Relaxed structures: Ni4AuCuSn2

In Ni4AuCuSn2, every Ni atom was replaced by Pd or Pt. Each began in the structure of Ni4AuCuSn2, and the atoms and the lattice relaxed within its symmetry.

Ni4AuCuSn2 (Amm2), relaxed in r2SCAN (our DFT code):
{"group": "Amm2", "cell": {"a": 4.318, "b": 5.661, "c": 9.017}, "sites": [["Au", "2b", 0.5, 0, 0.1402], ["Cu", "2a", 0, 0, 0.8609], ["Ni", "4d", 0, 0.2377, 0.5925], ["Ni", "4e", 0.5, 0.2473, 0.4035], ["Sn", "2a", 0, 0, 0.3462], ["Sn", "2b", 0.5, 0, 0.6609]]}

Ni4AuCuSn2 (Amm2), relaxed in PBEsol (our DFT code):
{"group": "Amm2", "cell": {"a": 4.301, "b": 5.617, "c": 9.005}, "sites": [["Au", "2b", 0.5, 0, 0.1426], ["Cu", "2a", 0, 0, 0.8588], ["Ni", "4d", 0, 0.2397, 0.5909], ["Ni", "4e", 0.5, 0.249, 0.4049], ["Sn", "2a", 0, 0, 0.3457], ["Sn", "2b", 0.5, 0, 0.6612]]}

Ni4AuCuSn2 (Amm2), relaxed in SOGGA (VASP):
{"group": "Amm2", "cell": {"a": 4.293, "b": 5.589, "c": 8.971}, "sites": [["Au", "2b", 0.5, 0, 0.1436], ["Cu", "2a", 0, 0, 0.8577], ["Ni", "4d", 0, 0.2412, 0.591], ["Ni", "4e", 0.5, 0.2498, 0.4052], ["Sn", "2a", 0, 0, 0.3459], ["Sn", "2b", 0.5, 0, 0.6605]]}

Ni4AuCuSn2 (Amm2), relaxed in LDA (VASP):
{"group": "Amm2", "cell": {"a": 4.256, "b": 5.601, "c": 8.9}, "sites": [["Au", "2b", 0.5, 0, 0.1408], ["Cu", "2a", 0, 0, 0.861], ["Ni", "4d", 0, 0.2385, 0.5916], ["Ni", "4e", 0.5, 0.2482, 0.4039], ["Sn", "2a", 0, 0, 0.3459], ["Sn", "2b", 0.5, 0, 0.6613]]}

Ni4AuCuSn2 (Amm2), relaxed in r2SCAN+rVV10 (our DFT code):
{"group": "Amm2", "cell": {"a": 4.305, "b": 5.626, "c": 8.987}, "sites": [["Au", "2b", 0.5, 0, 0.1414], ["Cu", "2a", 0, 0, 0.8598], ["Ni", "4d", 0, 0.2388, 0.5921], ["Ni", "4e", 0.5, 0.2482, 0.4039], ["Sn", "2a", 0, 0, 0.3462], ["Sn", "2b", 0.5, 0, 0.6606]]}

Ni4AuCuSn2 (Amm2), relaxed in HSE06 (our DFT code):
{"group": "Amm2", "cell": {"a": 4.279, "b": 5.917, "c": 8.736}, "sites": [["Au", "2b", 0.5, 0, 0.1225], ["Cu", "2a", 0, 0, 0.8766], ["Ni", "4d", 0, 0.2282, 0.6065], ["Ni", "4e", 0.5, 0.2341, 0.3911], ["Sn", "2a", 0, 0, 0.3486], ["Sn", "2b", 0.5, 0, 0.657]]}

Pd4AuCuSn2 (Amm2), relaxed in r2SCAN (our DFT code):
{"group": "Amm2", "cell": {"a": 4.619, "b": 5.823, "c": 9.616}, "sites": [["Au", "2b", 0.5, 0, 0.1488], ["Cu", "2a", 0, 0, 0.8543], ["Pd", "4d", 0, 0.2426, 0.5942], ["Pd", "4e", 0.5, 0.2489, 0.9025], ["Sn", "2a", 0, 0, 0.3437], ["Sn", "2b", 0.5, 0, 0.6599]]}

Pd4AuCuSn2 (Amm2), relaxed in SOGGA (VASP):
{"group": "Amm2", "cell": {"a": 4.572, "b": 5.731, "c": 9.544}, "sites": [["Au", "2b", 0.5, 0, 0.1515], ["Cu", "2a", 0, 0, 0.8512], ["Pd", "4d", 0, 0.2445, 0.5923], ["Pd", "4e", 0.5, 0.2482, 0.9047], ["Sn", "2a", 0, 0, 0.3426], ["Sn", "2b", 0.5, 0, 0.6607]]}

Pd4AuCuSn2 (Amm2), relaxed in LDA (VASP):
{"group": "Amm2", "cell": {"a": 4.555, "b": 5.713, "c": 9.508}, "sites": [["Au", "2b", 0.5, 0, 0.1502], ["Cu", "2a", 0, 0, 0.8533], ["Pd", "4d", 0, 0.2439, 0.5928], ["Pd", "4e", 0.5, 0.2482, 0.9037], ["Sn", "2a", 0, 0, 0.343], ["Sn", "2b", 0.5, 0, 0.6605]]}

Pd4AuCuSn2 (Amm2), relaxed in r2SCAN+rVV10 (our DFT code):
{"group": "Amm2", "cell": {"a": 4.599, "b": 5.79, "c": 9.574}, "sites": [["Au", "2b", 0.5, 0, 0.1496], ["Cu", "2a", 0, 0, 0.8534], ["Pd", "4d", 0, 0.2431, 0.5938], ["Pd", "4e", 0.5, 0.2486, 0.903], ["Sn", "2a", 0, 0, 0.3435], ["Sn", "2b", 0.5, 0, 0.66]]}

Pt4AuCuSn2 (Amm2), relaxed in r2SCAN (our DFT code):
{"group": "Amm2", "cell": {"a": 4.724, "b": 5.699, "c": 9.775}, "sites": [["Au", "2b", 0.5, 0, 0.1402], ["Cu", "2a", 0, 0, 0.8644], ["Pt", "4d", 0, 0.244, 0.6005], ["Pt", "4e", 0.5, 0.2499, 0.3958], ["Sn", "2a", 0, 0, 0.3469], ["Sn", "2b", 0.5, 0, 0.6558]]}

Pt4AuCuSn2 (Amm2), relaxed in PBEsol (our DFT code):
{"group": "Amm2", "cell": {"a": 4.682, "b": 5.675, "c": 9.726}, "sites": [["Au", "2b", 0.5, 0, 0.1448], ["Cu", "2a", 0, 0, 0.8595], ["Pt", "4d", 0, 0.2454, 0.5973], ["Pt", "4e", 0.5, 0.2488, 0.8991], ["Sn", "2a", 0, 0, 0.3454], ["Sn", "2b", 0.5, 0, 0.6574]]}

Pt4AuCuSn2 (Amm2), relaxed in SOGGA (VASP):
{"group": "Amm2", "cell": {"a": 4.645, "b": 5.658, "c": 9.694}, "sites": [["Au", "2b", 0.5, 0, 0.1479], ["Cu", "2a", 0, 0, 0.8561], ["Pt", "4d", 0, 0.246, 0.5952], ["Pt", "4e", 0.5, 0.2483, 0.9014], ["Sn", "2a", 0, 0, 0.3441], ["Sn", "2b", 0.5, 0, 0.6587]]}

Pt4AuCuSn2 (Amm2), relaxed in r2SCAN+rVV10 (our DFT code):
{"group": "Amm2", "cell": {"a": 4.697, "b": 5.681, "c": 9.725}, "sites": [["Au", "2b", 0.5, 0, 0.1424], ["Cu", "2a", 0, 0, 0.8619], ["Pt", "4d", 0, 0.2445, 0.5993], ["Pt", "4e", 0.5, 0.2495, 0.8972], ["Sn", "2a", 0, 0, 0.3463], ["Sn", "2b", 0.5, 0, 0.6563]]}

Pt4AuCuSn2 (Amm2), relaxed in HSE06 (our DFT code):
{"group": "Amm2", "cell": {"a": 4.702, "b": 5.732, "c": 9.715}, "sites": [["Au", "2b", 0.5, 0, 0.1422], ["Cu", "2a", 0, 0, 0.8613], ["Pt", "4d", 0, 0.2429, 0.5991], ["Pt", "4e", 0.5, 0.2483, 0.3977], ["Sn", "2a", 0, 0, 0.3458], ["Sn", "2b", 0.5, 0, 0.657]]}

Pt4AuCuSn2 (Amm2), held on the lattice of Ni4AuCuSn2, relaxed in r2SCAN (our DFT code):
{"group": "Amm2", "cell": {"a": 4.319, "b": 5.659, "c": 9.019}, "sites": [["Au", "2b", 0.5, 0, 0.1517], ["Cu", "2a", 0, 0, 0.8515], ["Pt", "4d", 0, 0.2434, 0.5954], ["Pt", "4e", 0.5, 0.2456, 0.902], ["Sn", "2a", 0, 0, 0.3435], ["Sn", "2b", 0.5, 0, 0.6586]]}

Pt4AuCuSn2 (Amm2), held on the lattice of Ni4AuCuSn2, relaxed in PBEsol (our DFT code):
{"group": "Amm2", "cell": {"a": 4.301, "b": 5.617, "c": 9.005}, "sites": [["Au", "2b", 0.5, 0, 0.1531], ["Cu", "2a", 0, 0, 0.8499], ["Pt", "4d", 0, 0.2445, 0.5943], ["Pt", "4e", 0.5, 0.2451, 0.9031], ["Sn", "2a", 0, 0, 0.3431], ["Sn", "2b", 0.5, 0, 0.6593]]}

Pt4AuCuSn2 (Amm2), held on the lattice of Ni4AuCuSn2, relaxed in SOGGA (VASP):
{"group": "Amm2", "cell": {"a": 4.293, "b": 5.589, "c": 8.971}, "sites": [["Au", "2b", 0.5, 0, 0.1537], ["Cu", "2a", 0, 0, 0.849], ["Pt", "4d", 0, 0.2452, 0.5939], ["Pt", "4e", 0.5, 0.2449, 0.9036], ["Sn", "2a", 0, 0, 0.3431], ["Sn", "2b", 0.5, 0, 0.6592]]}

Pt4AuCuSn2 (Amm2), held on the lattice of Ni4AuCuSn2, relaxed in r2SCAN+rVV10 (our DFT code):
{"group": "Amm2", "cell": {"a": 4.305, "b": 5.626, "c": 8.987}, "sites": [["Au", "2b", 0.5, 0, 0.1523], ["Cu", "2a", 0, 0, 0.8508], ["Pt", "4d", 0, 0.2438, 0.5951], ["Pt", "4e", 0.5, 0.2454, 0.9023], ["Sn", "2a", 0, 0, 0.3435], ["Sn", "2b", 0.5, 0, 0.6586]]}

Pt4AuCuSn2 (Amm2), held on the lattice of Ni4AuCuSn2, relaxed in HSE06 (our DFT code):
{"group": "Amm2", "cell": {"a": 4.281, "b": 5.91, "c": 8.74}, "sites": [["Au", "2b", 0.5, 0, 0.1428], ["Cu", "2a", 0, 0, 0.8619], ["Pt", "4d", 0, 0.2393, 0.603], ["Pt", "4e", 0.5, 0.2458, 0.8947], ["Sn", "2a", 0, 0, 0.3485], ["Sn", "2b", 0.5, 0, 0.6512]]}
